Crystal record: SiCN2H5I3 (Amm2)

SiCN2H5I3 was modelled from SnCN2H5I3 (Amm2) by replacing Sn by Si.

r2SCAN: meta-GGA DFT (VASP), gave the structure
HSE06@PBE: hybrid DFT (GPAW), at the r2SCAN geometry
PBE: plane-wave DFT (GPAW), relaxed for itself

Computing times, on virtual CPUs of a shared server
Method | k-points | One run
r2SCAN (VASP) | 4×4×4 | not given
r2SCAN (GPAW) | 4×4×4 | 4.1 min on 8 CPUs
PBE (GPAW) | 4×4×4 | 2.9 min on 2 CPUs
GLLB-SC (GPAW) | 4×4×4 | 2.6 min on 2 CPUs
HSE06@PBE (GPAW) | 2×2×2 | 76 s on 2 CPUs
One run is the wall time to compute the 12-atom cell from scratch, at fixed geometry with those k-points, plus any analysis of its bands, orbitals and charges, which differs between methods.

A machine-learned potential finds that this structure, once disturbed, distorts and gains at least 29 meV per atom. Spin-orbit coupling is left out of the properties listed below, though the crystal holds I. The formation energy's elemental references include diamond-cubic C and the I2 molecule.

The crystal is orthorhombic (Amm2). Its primitive cell in extended XYZ format, in Å:
12
Lattice="0 0 -6.3293 4.631 4.093 0 4.631 -4.093 0" pbc="T T T"
H 2.455 0 -5.109
H 2.455 0 -1.22
H 0.895 0 -4.336
H 0.895 0 -1.994
H 9 0 0
C 0.825 0 0
N 1.444 0 -5.181
N 1.444 0 -1.148
Si 5.387 0 -3.165
I 3.694 2.009 -3.165
I 3.694 -2.009 -3.165
I 5.54 0 0

Si has 4 I at 2.63 to 3.17 Å.

At 0 K, the machine-learned potential PET-OMat-S finds it unstable, with imaginary vibration at the zone centre (down to 224i cm⁻¹).

Property | r2SCAN | HSE06@PBE | PBE
Band gap (eV) | 0.73 | 1.26 | 0.77
Formation energy (eV/atom) | −0.309 | n/a | −0.278
Volume per atom (Å³) | 20.00 | n/a | 20.83
Harmonic-mean electron mass (m_e) | 0.166 | n/a | 0.183
Harmonic-mean hole mass (m_e) | 0.16 | n/a | 0.19

In r2SCAN the gap is direct; the valence edge is mainly I p and Si s; the conduction edge is mainly Si p.